Relaxed structures: GeTe3S

In GeTe3S, every Ge atom was replaced by Si, Sn or Pb. Each began in the structure of GeTe3S, and the atoms and the lattice relaxed within its symmetry.

SiTe3S (Cm), held on the lattice of GeTe3S, relaxed in rev-vdW-DF2 (VASP):
{"group": "Cm", "cell": {"a": 12.685, "b": 4.013, "c": 12.278, "beta": 112.21}, "sites": [["S", "2a", 0.0438, 0.5, 0.487], ["S", "2a", 0.3026, 0.5, 0.7593], ["Si", "2a", 0.1936, 0, 0.1147], ["Si", "2a", 0.4026, 0, 0.5516], ["Te", "2a", 0.0982, 0.5, 0.9777], ["Te", "2a", 0.0994, 0, 0.2732], ["Te", "2a", 0.1843, 0, 0.6196], ["Te", "2a", 0.2912, 0.5, 0.3819], ["Te", "2a", 0.3971, 0, 0.1167], ["Te", "2a", 0.4871, 0.5, 0.7183]]}
